Relaxed structures: Si3N4

In Si3N4, one Si atom in 12 was replaced by Ga, Ge or Ce. All runs used one cell of 28 atoms, in which the atoms and the lattice relaxed.

Ce substituting for Si in Si3N4 (I-43d), 1 in 12, relaxed in PBEsol (VASP):
{"group": "P-4", "cell": {"a": 6.564, "c": 6.638}, "sites": [["Ce", "1d", 0.5, 0.5, 0.5], ["N", "4h", 0.0432, 0.7932, 0.8509], ["N", "4h", 0.0446, 0.7222, 0.411], ["N", "4h", 0.2232, 0.4694, 0.1107], ["N", "4h", 0.2323, 0.4658, 0.6898], ["Si", "1a", 0, 0, 0], ["Si", "2g", 0, 0.5, 0.2621], ["Si", "4h", 0.1018, 0.2487, 0.6359], ["Si", "4h", 0.242, 0.6258, 0.8912]]}
